HfZrAlN3 (P3m1)

This crystal was derived from HfZrTiN3 (P3m1; itself made from ZrN by substitution) by replacing Ti by Al.

How was it computed?
Structure relaxed by PBE in the program GPAW. Relaxed separately: the machine-learned potential MACE-MPA-0 and RPBE (VASP).

Computing times, on virtual CPUs of a shared server
Method | k-points | One run
PBE (GPAW) | 13×13×5 | 3.5 min on 2 CPUs
RPBE (VASP) | 13×13×5 | not given
r2SCAN+rVV10 (VASP) | 13×13×5 | not given
MACE-MPA-0 | n/a | under 1 s on 1 CPU
One run is the wall time to compute the 6-atom cell from scratch, at fixed geometry with those k-points, plus any analysis of its bands, orbitals and charges, which differs between methods.

The density of states is a broadened average over interpolated bands, and can be 20% or more from the value at the Fermi level itself.

What does the calculation predict?
Method | Formation energy (eV/atom) | Volume per atom (Å³) | Bulk modulus (GPa) | Density of states at E_F (states/eV per atom)
PBE | −1.417 | 10.92 | n/a | 0.17
MACE-MPA-0 | −1.470 | 10.99 | 224 | n/a
RPBE | −1.282 | 11.08 | n/a | 0.16

It has no band gap in PBE, and the states at the Fermi level are mainly Zr d and Hf d.

What is known of its stability?
At 0 K, MACE-MPA-0 finds no imaginary vibration in a supercell of 24 atoms.

Where are the atoms?
The crystal is trigonal (P3m1). Its primitive cell in extended XYZ format, in Å:
6
Lattice="0 -1.5602 -2.7023 0 -1.5602 2.7023 -7.7686 0 0" pbc="T T T"
N -7.64 0 0
N -2.532 -1.56 -0.901
N -5.392 -1.56 0.901
Al -6.457 -1.56 -0.901
Zr -3.886 0 0
Hf -1.283 -1.56 0.901